Relaxed structures from a DFT study of Cd on Si's site in Si3N4 (P31c)

They can include metastable forms and reference structures, such as a clean host or a free molecule. Learned potentials proposed many of the starting structures, and made any amorphous part.

A periodic cell (CdN96Si71, charge -3, atomic moments summing to 0.4 μB), relaxed in r2SCAN:
168
Lattice="0 13.4278 0 11.6288 6.7139 0 -3.8763 6.7139 -11.2395" pbc="T T T"
Si -2.33 10.565 -11.209
Si 3.648 12.925 -11.216
Si -1.367 16.872 -11.209
Si 1.554 17.282 -11.225
N 4.99 17.75 -11.168
Si -0.282 19.595 -11.234
Si 7.586 19.624 -11.215
Si 2.519 23.649 -11.218
Si 5.432 23.973 -11.223
N -2.365 13.367 -11.058
N -2.655 8.869 -10.998
N 1.219 11.353 -10.987
N 5.242 13.526 -11.005
N 1.203 15.586 -11.007
N -2.625 18.015 -10.952
N 1.332 20.13 -11.021
N 5.013 22.299 -11.004
N -1.696 11.134 -9.67
Si 6.177 12.803 -9.711
N 2.84 13.133 -9.679
N 6.596 16.04 -9.684
N -1.154 16.055 -9.673
N 2.152 17.854 -9.681
N -1.048 19.864 -9.686
N 6.988 20.015 -9.734
N 2.712 9.548 -9.644
Si 1.314 12.327 -9.555
Si -1.627 12.873 -9.577
N 0.008 13.449 -9.565
Si 0.323 15.145 -9.573
Si 8.06 15.145 -9.577
Si -2.558 19.029 -9.558
Si 2.132 19.612 -9.565
Si 4.104 21.941 -9.552
N 5.972 24.496 -9.646
N 7.783 13.449 -9.545
Cd 5.137 19.088 -9.541
N 3.551 20.412 -9.535
N -0.015 8.976 -8.699
N 3.882 15.662 -8.702
N 7.77 22.446 -8.632
Si -0.272 7.287 -8.388
Si 1.55 9.655 -8.39
Si -1.368 10.012 -8.392
Si 3.696 13.97 -8.419
Si -2.285 16.349 -8.387
Si 5.475 16.293 -8.355
Si 2.544 16.72 -8.409
Si 7.591 20.743 -8.403
Si 6.368 23.413 -8.379
N -2.638 8.849 -8.18
N 1.168 11.329 -8.153
N 5.331 13.414 -8.248
N -2.393 13.505 -8.172
N 1.255 15.554 -8.19
N -2.633 18.032 -8.162
N 5.103 22.259 -8.171
N 1.308 20.111 -8.135
N 5.212 17.855 -7.87
N -1.068 7.041 -6.856
N 2.167 9.021 -6.876
N -1.186 10.829 -6.853
N 6.574 10.824 -6.858
N 2.858 13.731 -6.88
N -1.658 15.763 -6.861
N 2.684 17.527 -6.861
N 6.745 20.478 -6.868
Si 2.237 7.271 -6.792
Si 8.061 11.718 -6.766
N 7.751 13.405 -6.756
Si 6.114 13.941 -6.793
Si 1.335 14.562 -6.767
Si 9.031 14.561 -6.762
N 6.099 15.652 -6.837
Si 5.181 21.237 -6.78
Si 0.289 11.746 -6.725
N 0.014 13.449 -6.73
Si -1.608 14.033 -6.743
Si 4.194 18.387 -6.689
N 3.868 20.106 -6.737
N 3.839 11.178 -5.909
N -0.009 17.921 -5.899
N 7.713 17.906 -5.891
Si -0.232 6.182 -5.601
Si 2.491 10.145 -5.584
Si 5.418 10.533 -5.606
Si 3.63 12.866 -5.593
Si -1.351 16.886 -5.592
Si 6.352 16.855 -5.608
Si 1.556 17.259 -5.595
Si 9.282 17.254 -5.59
Si 7.52 19.6 -5.602
N 1.41 6.71 -5.382
N 5.055 8.842 -5.388
N 8.991 11.313 -5.389
N 5.277 13.37 -5.391
N 1.205 15.57 -5.376
N 8.933 15.566 -5.375
N 9.173 20.115 -5.377
N 1.219 11.312 -5.343
N 5.065 17.981 -5.258
N -1.169 2.622 -4.079
N -1.044 6.413 -4.072
N 6.031 11.109 -4.077
N 2.831 13.118 -4.052
N 2.175 17.841 -4.065
N 9.916 17.817 -4.066
N 6.714 19.843 -4.061
Si 2.234 6.147 -3.966
Si 4.164 8.419 -3.959
N 2.692 9.35 -4.042
Si 9.049 12.312 -3.978
Si 6.097 12.842 -3.958
N -0.017 13.434 -3.95
N 7.724 13.42 -3.972
Si 0.303 15.134 -3.953
Si 8.033 15.119 -3.956
N 6.577 16.05 -4.047
N 3.864 6.717 -3.939
Si 1.289 12.295 -3.888
Si 5.186 19.022 -3.91
Si 9.987 19.552 -3.946
N -0.007 8.942 -3.139
N 7.74 8.958 -3.091
N 3.87 15.682 -3.089
Si -0.235 7.265 -2.791
Si 7.523 7.27 -2.786
Si 1.53 9.649 -2.759
Si 9.322 9.614 -2.796
Si 6.375 9.994 -2.8
Si 3.643 13.992 -2.784
Si 5.447 16.326 -2.763
Si 2.522 16.724 -2.784
Si 10.253 16.656 -2.811
N 1.415 6.741 -2.584
N 5.104 8.833 -2.585
N 8.915 11.29 -2.635
N 5.292 13.473 -2.572
N 8.98 15.492 -2.584
N 1.246 15.573 -2.586
N 9.155 20.15 -2.572
N 1.129 11.315 -2.49
N 5.095 18.017 -2.52
N 6.708 7.043 -1.261
N 2.171 9.035 -1.253
N 10.021 9.017 -1.329
N 6.5 10.856 -1.312
N 2.813 13.749 -1.27
N 10.604 13.74 -1.26
N 10.42 17.421 -1.289
N 2.707 4.113 -1.249
N 3.891 6.738 -1.168
Si 2.266 7.304 -1.18
Si 9.995 7.314 -1.161
Si 5.19 7.861 -1.153
Si 8.038 11.681 -1.181
N -0.009 13.482 -1.183
Si 1.291 14.58 -1.158
N 6.058 15.754 -1.224
Si 4.173 5.036 -1.128
N 7.739 13.403 -1.137
Si 6.113 14.006 -1.116
Si 9.054 14.535 -1.118
Si 0.137 11.757 -0.964
N -0.018 4.489 -0.289
N 3.846 11.195 -0.293
N 7.746 17.959 -0.323
Si 10.244 10.138 -0.002

A periodic cell (CdN96Si71, atomic moments summing to 1.4 μB), relaxed in r2SCAN:
168
Lattice="0 13.4278 0 11.6288 6.7139 0 -3.8763 6.7139 -11.2395" pbc="T T T"
Si -2.306 10.543 -11.228
N 5.03 17.754 -11.195
N -2.36 13.378 -11.079
N -2.666 8.85 -11.02
N 1.235 11.349 -11.021
N 5.311 13.416 -11.025
N 1.218 15.576 -11.034
N -2.631 18.016 -11.018
N 1.362 20.131 -11.029
N 5.06 22.304 -11.021
N 6.971 20.079 -9.801
N 2.712 9.506 -9.689
N -1.69 11.125 -9.696
N 2.865 13.121 -9.703
N 6.599 16.019 -9.697
N -1.141 16.052 -9.708
N 2.181 17.842 -9.707
N -1.051 19.856 -9.716
N 6.066 24.546 -9.719
Si 1.328 12.321 -9.59
Si -1.606 12.861 -9.606
Si 6.125 12.854 -9.599
N 0.023 13.443 -9.6
N 7.755 13.422 -9.588
Si 0.335 15.137 -9.601
Si 8.07 15.124 -9.591
Si -2.564 19.019 -9.6
Cd 5.216 19.026 -9.556
Si 2.118 19.572 -9.585
N 3.618 20.375 -9.563
Si 4.14 21.991 -9.582
N -0.01 8.969 -8.739
N 3.89 15.657 -8.724
N 7.792 22.432 -8.689
Si -0.272 7.288 -8.422
Si 1.549 9.647 -8.428
Si -1.363 10.002 -8.418
Si 3.667 13.974 -8.421
Si -2.257 16.345 -8.417
Si 5.485 16.257 -8.365
Si 2.547 16.706 -8.423
Si 7.616 20.741 -8.412
Si 6.414 23.436 -8.432
N -2.629 8.826 -8.204
N 1.183 11.32 -8.197
N 5.306 13.431 -8.203
N -2.387 13.485 -8.203
N 1.263 15.545 -8.214
N -2.633 18.023 -8.206
N 1.337 20.132 -8.176
N 5.128 22.286 -8.215
N 5.194 17.838 -7.912
N -1.047 7.032 -6.885
N 2.183 9.026 -6.918
N -1.172 10.817 -6.884
N 6.596 10.823 -6.903
N 2.858 13.73 -6.891
N -1.656 15.755 -6.89
N 2.691 17.526 -6.884
N 3.875 20.121 -6.857
N 6.75 20.462 -6.911
Si 2.23 7.29 -6.81
Si 0.301 11.738 -6.771
Si 8.083 11.719 -6.791
N 0.02 13.439 -6.764
N 7.764 13.405 -6.768
Si -1.598 14.023 -6.771
Si 6.133 13.955 -6.764
Si 1.335 14.557 -6.785
Si 9.053 14.555 -6.772
N 6.111 15.66 -6.846
Si 5.207 21.259 -6.818
Si 4.188 18.383 -6.708
N 3.87 11.181 -5.944
N 0.001 17.912 -5.928
N 7.734 17.903 -5.92
Si -0.218 6.172 -5.631
Si 2.52 10.148 -5.631
Si 5.444 10.535 -5.636
Si 3.654 12.865 -5.617
Si -1.34 16.876 -5.615
Si 6.381 16.856 -5.615
Si 1.561 17.25 -5.612
Si 9.306 17.25 -5.612
Si 7.535 19.594 -5.623
N 1.429 6.697 -5.413
N 5.083 8.84 -5.427
N 1.245 11.308 -5.398
N 9.005 11.31 -5.412
N 5.297 13.373 -5.387
N 1.214 15.564 -5.397
N 8.952 15.563 -5.387
N 9.183 20.119 -5.404
N 5.09 17.995 -5.303
N -1.152 2.615 -4.098
N -1.025 6.416 -4.102
N 2.719 9.327 -4.101
N 6.062 11.102 -4.103
N 2.853 13.119 -4.086
N 6.595 16.051 -4.064
N 2.179 17.828 -4.082
N 9.935 17.82 -4.086
N 6.729 19.844 -4.086
Si 2.247 6.133 -3.992
N 3.88 6.709 -4.007
Si 4.193 8.411 -3.999
Si 1.321 12.303 -3.975
Si 9.074 12.311 -4.002
Si 6.119 12.834 -3.963
N 0.002 13.422 -3.969
Si 0.317 15.124 -3.978
Si 8.058 15.132 -3.96
Si 10.001 19.552 -3.98
N 7.749 13.425 -3.943
Si 5.206 19.019 -3.937
N 7.765 8.95 -3.112
N 0.002 8.957 -3.134
N 3.877 15.671 -3.109
Si -0.218 7.27 -2.829
Si 7.544 7.262 -2.809
Si 1.577 9.604 -2.823
Si 9.343 9.6 -2.819
Si 6.398 9.976 -2.834
Si 3.656 13.982 -2.81
Si 5.45 16.323 -2.795
Si 2.523 16.705 -2.803
Si 10.275 16.693 -2.812
N 1.433 6.75 -2.615
N 5.127 8.818 -2.617
N 1.219 11.288 -2.594
N 8.946 11.287 -2.649
N 5.304 13.454 -2.58
N 1.246 15.545 -2.594
N 9 15.527 -2.576
N 5.099 18.011 -2.554
N 9.175 20.139 -2.595
N 2.713 4.101 -1.271
N 6.741 7.039 -1.275
N 2.2 9.036 -1.292
N 10.024 8.983 -1.332
N 6.537 10.836 -1.327
N 2.83 13.732 -1.292
N 10.615 13.728 -1.298
N 6.065 15.747 -1.256
N 10.477 17.517 -1.284
Si 4.181 5.026 -1.16
N 3.905 6.729 -1.205
Si 2.286 7.306 -1.209
Si 10.016 7.268 -1.185
Si 5.213 7.849 -1.18
Si 0.324 11.714 -1.17
Si 8.05 11.684 -1.225
N 0.013 13.409 -1.162
Si 1.307 14.554 -1.171
N 7.754 13.409 -1.078
Si 6.111 14.014 -1.142
Si 9.087 14.544 -1.139
N 7.758 17.933 -0.351
N -0.004 4.478 -0.29
N 3.865 11.195 -0.309
Si 7.543 6.184 -0.001
Si 2.527 10.149 -0.002
Si 10.292 10.096 -0.022
Si 5.443 10.55 -0.011
Si 3.612 12.878 -0.013
Si 11.49 12.9 -0.041
Si 6.393 16.925 -0.017
Si 9.322 17.271 -0.018

A periodic cell (CdN96Si71, charge +1, atomic moments summing to 2.2 μB), relaxed in r2SCAN:
168
Lattice="0 13.4278 0 11.6288 6.7139 0 -3.8763 6.7139 -11.2395" pbc="T T T"
Si -2.288 10.537 -11.218
N 5.013 17.736 -11.165
N -2.338 13.378 -11.086
N -2.664 8.851 -11.02
N 1.24 11.349 -11.026
N 5.316 13.417 -11.026
N 1.225 15.575 -11.036
N -2.628 18.015 -11.018
N 1.365 20.133 -11.026
N 5.071 22.299 -11.012
N 6.999 20.08 -9.802
N 2.713 9.504 -9.692
N -1.68 11.125 -9.692
N 2.872 13.123 -9.705
N -1.137 16.049 -9.714
N 6.606 16.014 -9.692
N 2.182 17.843 -9.707
N -1.049 19.856 -9.715
N 6.067 24.549 -9.717
Si 1.337 12.32 -9.592
Si -1.587 12.859 -9.611
Si 6.129 12.858 -9.6
N 0.033 13.443 -9.602
N 7.759 13.422 -9.587
Si 0.341 15.136 -9.607
Si 8.081 15.12 -9.589
Si -2.56 19.019 -9.602
Cd 5.226 19.069 -9.553
Si 2.112 19.57 -9.582
Si 4.137 21.994 -9.579
N 3.612 20.375 -9.543
N -0.006 8.967 -8.737
N 3.889 15.668 -8.727
N 7.791 22.433 -8.704
Si -0.272 7.287 -8.42
Si 1.551 9.647 -8.428
Si -1.356 10 -8.413
Si 3.668 13.977 -8.423
Si 5.489 16.239 -8.371
Si -2.244 16.35 -8.424
Si 2.535 16.704 -8.428
Si 7.639 20.755 -8.384
Si 6.408 23.444 -8.432
N -2.625 8.827 -8.201
N 1.188 11.32 -8.199
N 5.311 13.447 -8.207
N -2.38 13.478 -8.207
N 1.261 15.544 -8.215
N -2.633 18.021 -8.206
N 1.336 20.13 -8.173
N 5.136 22.279 -8.217
N 5.211 17.849 -7.921
N -1.046 7.03 -6.883
N 2.191 9.026 -6.92
N -1.166 10.818 -6.882
N 6.602 10.819 -6.902
N 2.864 13.733 -6.893
N -1.662 15.753 -6.894
N 2.691 17.525 -6.89
N 3.878 20.118 -6.86
N 6.755 20.457 -6.914
Si 2.228 7.294 -6.81
Si 0.309 11.736 -6.771
Si 8.087 11.72 -6.788
N 0.026 13.438 -6.766
N 7.766 13.408 -6.765
Si -1.589 14.021 -6.768
Si 6.135 13.959 -6.763
Si 1.34 14.556 -6.785
Si 9.058 14.555 -6.77
N 6.112 15.67 -6.846
Si 5.209 21.261 -6.815
Si 4.173 18.384 -6.704
N 3.876 11.181 -5.948
N 0.001 17.911 -5.93
N 7.74 17.9 -5.924
Si -0.216 6.17 -5.629
Si 2.526 10.149 -5.633
Si 5.448 10.537 -5.634
Si 3.658 12.866 -5.618
Si 6.397 16.848 -5.605
Si -1.339 16.875 -5.614
Si 1.56 17.25 -5.612
Si 9.317 17.248 -5.61
Si 7.545 19.591 -5.619
N 1.432 6.696 -5.412
N 5.091 8.839 -5.427
N 1.251 11.309 -5.399
N 9.006 11.309 -5.408
N 5.303 13.375 -5.387
N 1.217 15.564 -5.399
N 8.954 15.563 -5.384
N 9.188 20.118 -5.405
N 5.103 17.993 -5.321
N -1.148 2.614 -4.098
N -1.021 6.415 -4.097
N 2.725 9.327 -4.104
N 6.068 11.102 -4.103
N 2.859 13.12 -4.087
N 6.602 16.047 -4.061
N 2.187 17.827 -4.086
N 9.938 17.822 -4.084
N 6.736 19.842 -4.088
Si 2.251 6.131 -3.994
N 3.886 6.707 -4.016
Si 4.197 8.412 -4
Si 1.328 12.304 -3.976
Si 9.079 12.309 -3.995
Si 6.123 12.834 -3.962
N 0.009 13.423 -3.971
Si 0.322 15.125 -3.979
Si 8.067 15.13 -3.956
Si 10.009 19.553 -3.979
N 7.754 13.424 -3.935
Si 5.213 19.021 -3.942
N 0.009 8.961 -3.135
N 7.77 8.951 -3.111
N 3.881 15.669 -3.109
Si -0.208 7.278 -2.835
Si 7.55 7.263 -2.809
Si 1.584 9.609 -2.825
Si 9.348 9.602 -2.821
Si 6.402 9.976 -2.836
Si 3.661 13.979 -2.81
Si 5.454 16.318 -2.794
Si 2.527 16.703 -2.805
Si 10.281 16.697 -2.81
N 1.438 6.749 -2.614
N 5.133 8.817 -2.619
N 1.224 11.291 -2.594
N 8.959 11.289 -2.636
N 5.31 13.453 -2.578
N 1.247 15.548 -2.594
N 9.008 15.527 -2.573
N 5.099 18.007 -2.565
N 9.183 20.144 -2.597
N 2.713 4.104 -1.273
N 6.749 7.038 -1.277
N 2.207 9.038 -1.296
N 10.026 8.991 -1.326
N 6.543 10.835 -1.326
N 2.834 13.733 -1.292
N 10.625 13.736 -1.292
N 6.073 15.746 -1.257
N 10.483 17.517 -1.282
Si 4.187 5.027 -1.165
N 3.917 6.729 -1.213
Si 2.304 7.312 -1.218
Si 10.021 7.268 -1.185
Si 5.223 7.849 -1.182
Si 0.329 11.716 -1.171
Si 8.055 11.679 -1.216
N 0.017 13.412 -1.162
Si 1.313 14.555 -1.173
N 7.763 13.405 -1.065
Si 6.113 14.013 -1.14
Si 9.088 14.549 -1.139
N -0.005 4.485 -0.25
N 3.87 11.197 -0.311
N 7.764 17.93 -0.35
Si 11.526 12.91 -0.071
Si 7.549 6.182 -0.004
Si 10.285 10.091 -0.008
Si 2.532 10.152 -0.008
Si 5.445 10.55 -0.012
Si 3.614 12.88 -0.013
Si 6.397 16.925 -0.02
Si 9.327 17.271 -0.018

A periodic cell (CdN96Si71, charge +3, atomic moments summing to 0.7 μB), relaxed in r2SCAN:
168
Lattice="0 13.4278 0 11.6288 6.7139 0 -3.8763 6.7139 -11.2395" pbc="T T T"
Si 1.532 17.228 -11.238
N -2.939 8.944 -11.099
N -2.426 13.357 -11.069
N 1.414 20.104 -11.052
N 1.236 11.303 -11.019
N 5.296 13.385 -11.023
N 1.196 15.549 -11.033
N -2.632 18.017 -11.006
N 5.104 22.27 -11.045
N 4.539 19.482 -10.819
N 3.859 20.06 -9.866
N -1.765 11.124 -9.668
N 2.85 13.094 -9.709
N -1.149 16.046 -9.702
N 6.622 16.033 -9.66
N 2.153 17.79 -9.718
N -1.037 19.866 -9.727
N 6.995 19.861 -9.676
N 2.742 22.729 -9.72
N 6.056 24.534 -9.718
Si 1.321 12.296 -9.6
Si 6.107 12.828 -9.596
Si -1.618 12.893 -9.602
N 0.007 13.42 -9.603
N 7.753 13.395 -9.582
Si 0.321 15.123 -9.597
Si -2.543 19.004 -9.584
Si 2.175 19.492 -9.621
Si 4.239 21.856 -9.625
Si 8.067 15.056 -9.506
N 0.028 8.945 -8.779
N 3.837 15.623 -8.791
N 7.8 22.476 -8.73
Si -0.204 7.261 -8.442
Si 1.603 9.595 -8.435
Si -1.286 9.978 -8.421
Si 3.647 13.945 -8.431
Si 5.36 16.287 -8.427
Si -2.245 16.368 -8.399
Si 2.513 16.68 -8.433
Si 7.58 20.839 -8.395
Si 6.413 23.45 -8.426
Cd 7.464 18.049 -8.328
N -2.6 8.842 -8.201
N 1.202 11.276 -8.223
N 5.301 13.438 -8.215
N -2.429 13.484 -8.198
N 1.234 15.531 -8.208
N 5.174 17.933 -8.19
N -2.609 18.043 -8.167
N 1.446 20.164 -8.24
N 5.174 22.223 -8.248
N -1.002 7.032 -6.907
N 2.206 9.02 -6.909
N -1.151 10.81 -6.905
N 6.599 10.824 -6.892
N 2.85 13.723 -6.898
N 6.068 15.704 -6.906
N -1.669 15.758 -6.87
N 2.727 17.521 -6.924
Si 4.239 18.415 -6.869
N 3.897 20.131 -6.9
N 6.766 20.483 -6.894
Si 2.271 7.285 -6.807
Si 0.334 11.727 -6.786
Si 8.082 11.728 -6.755
N 0.014 13.423 -6.78
N 7.77 13.428 -6.773
Si -1.595 14.03 -6.764
Si 6.127 13.981 -6.784
Si 1.328 14.549 -6.783
Si 9.093 14.535 -6.762
Si 5.203 21.254 -6.807
N 7.755 17.911 -6.015
N 3.881 11.185 -5.933
N 0.004 17.91 -5.932
Si -0.203 6.165 -5.627
Si 2.531 10.148 -5.623
Si 5.452 10.539 -5.617
Si 3.653 12.869 -5.622
Si -1.342 16.885 -5.588
Si 6.358 16.851 -5.633
Si 9.351 17.244 -5.618
Si 1.586 17.259 -5.64
Si 7.545 19.633 -5.599
N 1.44 6.693 -5.427
N 5.09 8.846 -5.424
N 1.248 11.304 -5.402
N 5.299 13.391 -5.404
N 1.206 15.572 -5.406
N 8.963 15.571 -5.406
N 5.122 18.042 -5.415
N 9.188 20.127 -5.402
N 8.99 11.31 -5.346
N -1.018 6.415 -4.094
N 2.73 9.337 -4.091
N 6.073 11.11 -4.074
N 2.837 13.129 -4.096
N 6.598 16.069 -4.097
N 2.191 17.837 -4.1
N 9.935 17.836 -4.101
N 6.734 19.837 -4.088
N -1.156 2.649 -4.05
Si 2.259 6.139 -4.004
N 3.885 6.724 -4.012
Si 4.198 8.421 -3.993
Si 1.315 12.305 -3.984
Si 6.114 12.847 -3.983
N 0.001 13.436 -3.972
N 7.75 13.433 -3.957
Si 0.309 15.14 -3.99
Si 8.064 15.142 -3.981
Si 5.191 19.027 -3.998
Si 10.007 19.565 -3.983
Si 9.086 12.323 -3.938
N 0.014 8.97 -3.147
N 7.776 8.964 -3.078
N 3.867 15.681 -3.145
Si -0.197 7.288 -2.845
Si 7.532 7.264 -2.803
Si 1.586 9.615 -2.822
Si 9.334 9.628 -2.767
Si 6.406 9.976 -2.811
Si 3.631 13.999 -2.837
Si 5.434 16.345 -2.836
Si 2.522 16.713 -2.834
Si 10.292 16.714 -2.826
N 1.435 6.741 -2.617
N 5.135 8.821 -2.6
N 1.219 11.299 -2.59
N 5.265 13.456 -2.611
N 1.234 15.561 -2.599
N 9.007 15.571 -2.613
N 5.082 18.023 -2.608
N 9.161 20.131 -2.602
N 8.986 11.335 -2.466
N 2.725 4.095 -1.28
N 6.727 7.011 -1.277
N 2.184 9.028 -1.283
N 9.965 8.966 -1.275
N 7.699 13.535 -1.327
N 2.836 13.784 -1.269
N 10.61 13.756 -1.316
N 6.014 15.776 -1.29
N 10.475 17.523 -1.287
Si 4.211 5.019 -1.18
N 3.882 6.71 -1.184
Si 9.982 7.21 -1.188
Si 2.265 7.303 -1.207
Si 5.199 7.827 -1.177
N 6.592 10.802 -1.246
Si 0.326 11.706 -1.163
Si 7.932 11.839 -1.187
N -0.002 13.406 -1.162
Si 6.03 14.069 -1.202
Si 1.288 14.535 -1.222
Si 9.1 14.584 -1.203
N -0.045 4.514 -0.348
N 3.857 11.189 -0.331
N 7.75 17.892 -0.325
Si 10.842 9.739 -0.073
Si 1.588 3.937 -0.027
Si 7.524 6.149 -0.002
Si 2.517 10.141 0.001
Si 3.633 12.873 -0.022
Si 11.396 12.919 -0.046
Si 6.398 16.87 -0.007
Si 9.325 17.256 -0.018

A periodic cell (CdN48Si35, charge -4), relaxed in r2SCAN:
84
Lattice="3.8763 -6.7139 5.6197 -7.7525 0 5.6197 -3.8763 -6.7139 -5.6197" pbc="T T T"
N -3.885 -6.759 -3.967
N -2.65 -8.88 -2.627
N -6.345 -6.742 -2.587
N -2.618 -4.662 -2.584
N -1.556 -11.151 -1.339
N -5.127 -9.302 -1.349
N -8.811 -6.402 -1.299
N -1.042 -6.425 -1.261
N -1.167 -2.622 -1.27
Si -3.564 -8.53 -1.187
N -3.845 -6.833 -1.17
N -5.404 -4.612 -1.2
Si -5.484 -6.279 -1.115
Si -2.588 -5.64 -1.122
Si -6.256 -9.595 -0.063
Si -1.371 -10.049 0.01
Si -8.053 -7.296 -0.04
Si -0.208 -7.258 0.045
Si -2.335 -2.881 -0.011
N -2.764 -9.178 0.082
N -6.453 -6.791 0.187
N -2.673 -4.551 0.199
N -1.137 -10.895 1.54
N -5.739 -9.014 1.457
N -8.824 -7.033 1.516
N -0.884 -6.923 1.52
N -4.214 -6.424 1.521
N -5.056 -3.837 1.474
N -1.671 -2.318 1.5
Si 0.321 -11.781 1.649
Si -10.332 -7.876 1.632
Si -5.607 -7.284 1.63
Si -3.696 -4.888 1.587
Si -1.647 -0.588 1.644
Cd -2.779 -7.987 1.872
N -7.771 -4.477 2.491
N 0.023 -4.448 2.54
N -3.785 -11.152 2.558
Si -6.189 -3.767 2.737
Si -4.096 -12.823 2.816
Si -4.989 -9.87 2.815
Si -8.019 -6.175 2.822
Si -0.192 -6.154 2.797
Si 1.612 -3.84 2.805
Si -9.126 -3.457 2.832
Si -1.373 -3.453 2.778
Si -2.16 -10.646 2.943
N -6.416 -11.267 2.984
N 1.46 -6.673 3.034
N -2.663 -4.58 2.975
N -6.429 -6.765 3.055
N -6.57 -2.101 3.052
N -2.069 -9.143 3.717
Si -3.597 -8.498 4.309
N -1.005 -6.339 4.347
N -5.604 -4.422 4.283
Si -6.431 -12.244 4.397
N -3.87 -6.715 4.404
Si -5.498 -6.172 4.393
Si 2.285 -6.137 4.442
Si -2.584 -5.593 4.39
N -5.1 -9.394 4.501
Si -7.454 -1.695 4.453
N -3.966 -2.257 5.204
N 0.031 -8.873 5.315
Si -1.462 -9.819 5.369
N -7.792 -8.966 5.37
Si -0.217 -7.212 5.619
Si -5.266 -3.314 5.573
Si -6.237 -9.629 5.699
N -6.281 -6.755 5.806
N 1.439 -6.69 5.841
N -2.706 -4.57 5.772
N -6.542 -2.15 5.831
N -6.557 -11.331 5.858
N -2.769 -8.776 5.918
N -5.025 -4.089 7.119
N -5.63 -9.024 7.227
N -1.031 -6.969 7.153
Si -2.575 -7.808 7.264
Si -5.493 -7.279 7.254
N -3.874 -6.665 7.295
Si -3.507 -4.968 7.264
N -3.85 -6.712 10.092
